Relaxed structures: InGaAs2

Biaxial strain was applied to InGaAs2 in the (0001) plane. Positive strain is tensile. Indices refer to the conventional cell of the ordered crystal (R3m). On the cubic axes of the simpler crystal in which Ga and In aren't told apart, (0001) is of the type {111}. The atoms and the rest of the lattice relaxed, so that the only stress is the imposed one.

InGaAs2 (R3m), -2% biaxial strain in the (0001) plane, relaxed in PBEsol (VASP):
{"group": "R3m", "cell": {"a": 4.073, "c": 20.651}, "sites": [["As", "3a", 0, 0, 0.504], ["As", "3a", 0, 0, 0.9937], ["Ga", "3a", 0, 0, 0.8755], ["In", "3a", 0, 0, 0.3767]]}

InGaAs2 (R3m), -1% biaxial strain in the (0001) plane, relaxed in PBEsol (VASP):
{"group": "R3m", "cell": {"a": 4.114, "c": 20.535}, "sites": [["As", "3a", 0, 0, 0.0057], ["As", "3a", 0, 0, 0.4957], ["Ga", "3a", 0, 0, 0.1248], ["In", "3a", 0, 0, 0.6238]]}

InGaAs2 (R3m), +1% biaxial strain in the (0001) plane, relaxed in PBEsol (VASP):
{"group": "R3m", "cell": {"a": 4.198, "c": 20.312}, "sites": [["As", "3a", 0, 0, 0.0047], ["As", "3a", 0, 0, 0.4951], ["Ga", "3a", 0, 0, 0.1253], ["In", "3a", 0, 0, 0.6249]]}

InGaAs2 (R3m), +2% biaxial strain in the (0001) plane, relaxed in PBEsol (VASP):
{"group": "R3m", "cell": {"a": 4.239, "c": 20.193}, "sites": [["As", "3a", 0, 0, 0.5052], ["As", "3a", 0, 0, 0.9958], ["Ga", "3a", 0, 0, 0.8744], ["In", "3a", 0, 0, 0.3746]]}

InGaAs2 (R3m), +2% biaxial strain in the (0001) plane, other dimensions held, relaxed in PBEsol (VASP):
{"group": "R3m", "cell": {"a": 4.239, "c": 20.423}, "sites": [["As", "3a", 0, 0, 0.5049], ["As", "3a", 0, 0, 0.9955], ["Ga", "3a", 0, 0, 0.8748], ["In", "3a", 0, 0, 0.3749]]}
